Crystal record: Sc6PSb5 (C2/m)

Sc6PSb5 was built from Sc6PAs5 (C2/m) by replacing As by Sb.

r2SCAN: meta-GGA DFT (VASP), gave the structure
HSE06: hybrid DFT (VASP), at the r2SCAN geometry
PBEsol: plane-wave DFT (VASP), relaxed for itself
PET-MAD-S 1.6: machine-learned potential, relaxed for itself

Computing times, on virtual CPUs of a shared Intel Xeon server
Method | k-points | One run
r2SCAN (VASP) | 6×6×5 | not given
r2SCAN (GPAW) | 6×6×5 | 27 min on 8 CPUs
PBEsol (VASP) | 6×6×5 | not given
HSE06 (VASP) | 6×6×6 | not given
PET-MAD-S 1.6 | n/a | under 1 s on 1 CPU
One run is the wall time to compute the 12-atom cell from scratch, at fixed geometry with those k-points, plus any analysis of its bands, orbitals and charges, which differs between methods. HSE06 (VASP) takes its exact exchange from every second k-point along each axis.

The formation energy's elemental references include orthorhombic P. HSE06 tends to make a metal's bands too wide and its moments too large, so a GGA is often nearer to measurement. The density of states is a broadened average over interpolated bands, and can be 20% or more from the value at the Fermi level itself.

The crystal is monoclinic (C2/m). Its primitive cell in POSCAR format:
Sc6PSb5
1.0
3.5553 -6.1461 -0.0015
3.5553 6.1461 -0.0015
-2.3714 0 6.686
P Sc Sb
1 6 5
Direct
0.5 0.5 0.5
0.2673 0.2673 0.7445
0.7327 0.7327 0.2555
0.8933 0.5786 0.7371
0.1067 0.4214 0.2629
0.4214 0.1067 0.2629
0.5786 0.8933 0.7371
0 0 0
0.6733 0.3267 0
0.3267 0.6733 0
0.8348 0.1652 0.5
0.1652 0.8348 0.5

Property | Method and value
Formation energy (eV/atom) | r2SCAN gives −1.192, PBEsol gives −1.047, PET-MAD-S 1.6 gives −1.204
Volume per atom (Å³) | r2SCAN gives 24.35, PBEsol gives 23.35, PET-MAD-S 1.6 gives 24.40
Bulk modulus (GPa) | PET-MAD-S 1.6 gives 71
Density of states within 0.4 eV of E_F (states/eV per atom) | r2SCAN gives 0.17, HSE06 gives 0.13, PBEsol gives 0.23

It has no band gap in r2SCAN, and the states at the Fermi level are mainly Sc d and Sb p. It has none in HSE06 either.

At 0 K, PET-MAD-S 1.6 finds no imaginary vibration at the zone centre.